Relaxed structures: TaNb2CN2

Biaxial strain was applied to TaNb2CN2 in the (010) plane. Positive strain is tensile. Indices refer to the conventional cell of the ordered crystal (Imm2). The atoms and the rest of the lattice relaxed, so that the only stress is the imposed one.

TaNb2CN2 (Imm2), -2% biaxial strain in the (010) plane, relaxed in PBE:
{"group": "Imm2", "cell": {"a": 3.066, "b": 4.446, "c": 9.425}, "sites": [["C", "2a", 0, 0, 0.3369], ["N", "2a", 0, 0, 0.0027], ["N", "2a", 0, 0, 0.6588], ["Nb", "2b", 0, 0.5, 0.3302], ["Nb", "2b", 0, 0.5, 0.679], ["Ta", "2b", 0, 0.5, 0.9925]]}

TaNb2CN2 (Imm2), -1% biaxial strain in the (010) plane, relaxed in PBE:
{"group": "Imm2", "cell": {"a": 3.098, "b": 4.425, "c": 9.521}, "sites": [["C", "2a", 0, 0, 0.3373], ["N", "2a", 0, 0, 0.0037], ["N", "2a", 0, 0, 0.6569], ["Nb", "2b", 0, 0.5, 0.3298], ["Nb", "2b", 0, 0.5, 0.6816], ["Ta", "2b", 0, 0.5, 0.9907]]}

TaNb2CN2 (Imm2), +1% biaxial strain in the (010) plane, relaxed in PBE:
{"group": "Imm2", "cell": {"a": 3.16, "b": 4.387, "c": 9.714}, "sites": [["C", "2a", 0, 0, 0.3381], ["N", "2a", 0, 0, 0.0053], ["N", "2a", 0, 0, 0.6535], ["Nb", "2b", 0, 0.5, 0.3293], ["Nb", "2b", 0, 0.5, 0.6862], ["Ta", "2b", 0, 0.5, 0.9877]]}

TaNb2CN2 (Imm2), +2% biaxial strain in the (010) plane, relaxed in PBE:
{"group": "Imm2", "cell": {"a": 3.192, "b": 4.368, "c": 9.81}, "sites": [["C", "2a", 0, 0, 0.3384], ["N", "2a", 0, 0, 0.0053], ["N", "2a", 0, 0, 0.6524], ["Nb", "2b", 0, 0.5, 0.3293], ["Nb", "2b", 0, 0.5, 0.688], ["Ta", "2b", 0, 0.5, 0.9866]]}

TaNb2CN2 (Imm2), +2% biaxial strain in the (010) plane, other dimensions held, relaxed in PBE:
{"group": "Imm2", "cell": {"a": 3.192, "b": 4.406, "c": 9.81}, "sites": [["C", "2a", 0, 0, 0.3382], ["N", "2a", 0, 0, 0.005], ["N", "2a", 0, 0, 0.6528], ["Nb", "2b", 0, 0.5, 0.3295], ["Nb", "2b", 0, 0.5, 0.6876], ["Ta", "2b", 0, 0.5, 0.9868]]}
